Relaxed structures: Ta2MoMn

Films of Ta2MoMn with (110) faces were cut to different thicknesses. Each has the bulk's composition, and bare surfaces. The in-plane lattice was held at the bulk's, and all atoms relaxed.

Ta2MoMn (P4/mmm), relaxed in PBEsol:
{"group": "P4/mmm", "cell": {"a": 3.118, "c": 6.243}, "sites": [["Mn", "1d", 0.5, 0.5, 0.5], ["Mo", "1c", 0.5, 0.5, 0], ["Ta", "2g", 0, 0, 0.2588]]}

The (110) surface of Ta2MoMn (P4/mmm), 4.4 Å film, spin-polarized, relaxed in r2SCAN:
8
Lattice="6.2897 0 0 0 4.4347 0 0 0 15.2057" pbc="T T F"
Mo 0 0 6.542
Ta 1.532 2.217 6.498
Ta 4.758 2.217 6.498
Mn 3.145 0 6.661
Mn 3.145 2.217 8.545
Ta 1.532 0 8.707
Ta 4.758 0 8.707
Mo 0 2.217 8.664

The (110) surface of Ta2MoMn (P4/mmm), 4.4 Å film, spin-polarized, relaxed in PBEsol:
8
Lattice="6.243 0 0 0 4.4092 0 0 0 15.2057" pbc="T T F"
Mo 0 0 6.558
Ta 1.596 2.205 6.567
Ta 4.647 2.205 6.567
Mn 3.121 0 6.738
Mn 3.121 2.205 8.468
Ta 1.596 0 8.639
Ta 4.647 0 8.639
Mo 0 2.205 8.648

The (110) surface of Ta2MoMn (P4/mmm), 6.6 Å film, spin-polarized, relaxed in r2SCAN:
12
Lattice="6.2897 0 0 0 4.4347 0 0 0 17.4114" pbc="T T F"
Mo 0 0 6.482
Mn 3.145 0 6.525
Ta 1.56 2.217 6.471
Ta 4.729 2.217 6.471
Ta 1.57 0 8.706
Ta 4.719 0 8.706
Mo 0 2.217 8.706
Mn 3.145 2.217 8.706
Mo 0 0 10.93
Mn 3.145 0 10.887
Ta 1.56 2.217 10.94
Ta 4.729 2.217 10.94

The (110) surface of Ta2MoMn (P4/mmm), 6.6 Å film, spin-polarized, relaxed in PBEsol:
12
Lattice="6.243 0 0 0 4.4092 0 0 0 17.4114" pbc="T T F"
Mo 0 0 6.483
Ta 1.622 2.205 6.549
Ta 4.621 2.205 6.549
Mn 3.121 0 6.688
Ta 1.596 0 8.706
Ta 4.647 0 8.706
Mo 0 2.205 8.706
Mn 3.121 2.205 8.706
Mn 3.121 0 10.724
Mo 0 0 10.928
Ta 1.622 2.205 10.863
Ta 4.621 2.205 10.863

The (110) surface of Ta2MoMn (P4/mmm), 8.8 Å film, relaxed in r2SCAN:
16
Lattice="6.2897 0 0 0 4.4347 0 0 0 19.6171" pbc="T T F"
Mo 0 0 6.433
Ta 1.637 2.217 6.557
Ta 4.652 2.217 6.557
Mn 3.145 0 6.712
Ta 1.626 0 8.694
Ta 4.664 0 8.694
Mo 0 2.217 8.686
Mn 3.145 2.217 8.697
Mo 0 0 10.931
Mn 3.145 0 10.92
Ta 1.626 2.217 10.924
Ta 4.664 2.217 10.924
Mn 3.145 2.217 12.905
Ta 1.637 0 13.06
Ta 4.652 0 13.06
Mo 0 2.217 13.184

The (110) surface of Ta2MoMn (P4/mmm), 8.8 Å film, relaxed in PBEsol:
16
Lattice="6.243 0 0 0 4.4092 0 0 0 19.6171" pbc="T T F"
Mo 0 0 6.477
Ta 1.626 2.205 6.571
Ta 4.617 2.205 6.571
Mn 3.121 0 6.73
Ta 1.612 0 8.701
Ta 4.631 0 8.701
Mo 0 2.205 8.696
Mn 3.121 2.205 8.702
Mo 0 0 10.921
Mn 3.121 0 10.915
Ta 1.612 2.205 10.916
Ta 4.631 2.205 10.916
Mn 3.121 2.205 12.887
Ta 1.626 0 13.046
Ta 4.617 0 13.046
Mo 0 2.205 13.14

The (110) surface of Ta2MoMn (P4/mmm), 11.0 Å film, relaxed in r2SCAN:
20
Lattice="6.2897 0 0 0 4.4347 0 0 0 21.8228" pbc="T T F"
Mo 0 0 6.406
Ta 1.637 2.217 6.546
Ta 4.653 2.217 6.546
Mn 3.145 0 6.704
Ta 1.624 0 8.696
Ta 4.666 0 8.696
Mo 0 2.217 8.666
Mn 3.145 2.217 8.705
Mo 0 0 10.911
Mn 3.145 0 10.911
Ta 1.631 2.217 10.911
Ta 4.659 2.217 10.911
Ta 1.624 0 13.127
Ta 4.666 0 13.127
Mn 3.145 2.217 13.118
Mo 0 2.217 13.157
Mn 3.145 0 15.119
Ta 1.637 2.217 15.277
Ta 4.653 2.217 15.277
Mo 0 0 15.417

The (110) surface of Ta2MoMn (P4/mmm), 11.0 Å film, relaxed in PBEsol:
20
Lattice="6.243 0 0 0 4.4092 0 0 0 21.8228" pbc="T T F"
Mo 0 0 6.463
Ta 1.625 2.205 6.567
Ta 4.618 2.205 6.567
Mn 3.121 0 6.736
Ta 1.61 0 8.709
Ta 4.633 0 8.709
Mo 0 2.205 8.683
Mn 3.121 2.205 8.716
Mo 0 0 10.911
Mn 3.121 0 10.911
Ta 1.617 2.205 10.911
Ta 4.626 2.205 10.911
Ta 1.61 0 13.114
Ta 4.633 0 13.114
Mo 0 2.205 13.14
Mn 3.121 2.205 13.107
Mn 3.121 0 15.087
Ta 1.625 2.205 15.256
Ta 4.618 2.205 15.256
Mo 0 0 15.359
